Computed properties of Pt2Co3Ni2Al7 (P2/m)

This crystal was derived from Pt2Ni5Al7 (P2/m; itself made from NiAl by substitution) by replacing 60% of the Ni by Co in an ordered pattern.

r2SCAN: meta-GGA DFT (VASP), gave the structure
HSE06: hybrid DFT (VASP), at the r2SCAN geometry
PBEsol: plane-wave DFT (VASP), relaxed for itself

Computing times, on virtual CPUs of a shared AMD EPYC server
Method | k-points | One run
r2SCAN (VASP) | 5×11×4 | not given
PBEsol (VASP) | 5×11×4 | not given
r2SCAN+SOC (VASP) | 5×11×4 | not given
TPSS (VASP) | 5×11×4 | not given
HSE06 (VASP) | 6×12×4 | not given
HSE12 (VASP) | 6×12×4 | not given
PBEsol+DMFT (w2dynamics) | 12×6×4 | 9.4 min on 16 CPUs
One run is the wall time to compute the 14-atom cell from scratch, at fixed geometry with those k-points, plus any analysis of its bands, orbitals and charges, which differs between methods. HSE06 (VASP) takes its exact exchange from every second k-point along each axis. HSE12 (VASP) takes its exact exchange from every second k-point along each axis. DMFT's k-points and times are for primitive cells, which can have fewer atoms, and one run covers its bands and all the iterations of its loop.

r2SCAN tends to overstate a metal's moments. HSE06 tends to make a metal's bands too wide and its moments too large, so a GGA is often nearer to measurement. The density of states is a broadened average over interpolated bands, and can be 20% or more from the value at the Fermi level itself. The spins were started parallel, and another order may lie lower.

The crystal is monoclinic (P2/m). Its primitive cell in POSCAR format:
Pt2Co3Ni2Al7
1.0
6.4623 0 0.0043
0 2.9856 0
-1.2865 0 9.0424
Al Ni Co Pt
7 2 3 2
Direct
0.5748 0.5 0.8709
0.4252 0.5 0.1291
0.2679 0.5 0.4235
0.1305 0.5 0.7183
0 0.5 0
0.8695 0.5 0.2817
0.7321 0.5 0.5765
0.853 0 0.789
0.147 0 0.211
0.722 0 0.0743
0.278 0 0.9257
0 0 0.5
0.5687 0 0.3537
0.4313 0 0.6463

Formation energy (eV/atom): r2SCAN gives −0.743, PBEsol gives −0.715
Spin moment per atom (μB): r2SCAN gives 0.25, HSE06 gives 0.30, PBEsol gives 0.12
Volume per atom (Å³): r2SCAN gives 12.46, PBEsol gives 12.31
Density of states within 0.4 eV of E_F (states/eV per atom): r2SCAN gives 0.27, HSE06 gives 0.18, PBEsol gives 0.51

It has no band gap in r2SCAN. It has none in HSE06 or HSE12 either. The force field EAM has no result, as it relaxes the crystal to another structure. Dynamical mean-field theory (PBEsol+DMFT in w2dynamics; U = 7.3 eV and J = 0.88 eV on Co d; U = 8.5 eV and J = 0.93 eV on Ni d) describes the paramagnet at 600 K. Such results depend on U and J. The paramagnet is a Fermi liquid. It has a mass enhancement of 1.6 and no large unscreened d moment.

At 0 K, the machine-learned potential SevenNet-l3i5 finds no imaginary vibration in a supercell of 28 atoms. Its r2SCAN energy of mixing from Pt2Ni5Al7 and Pt2Co5Al7 in the P2/m structure is −6 meV/atom.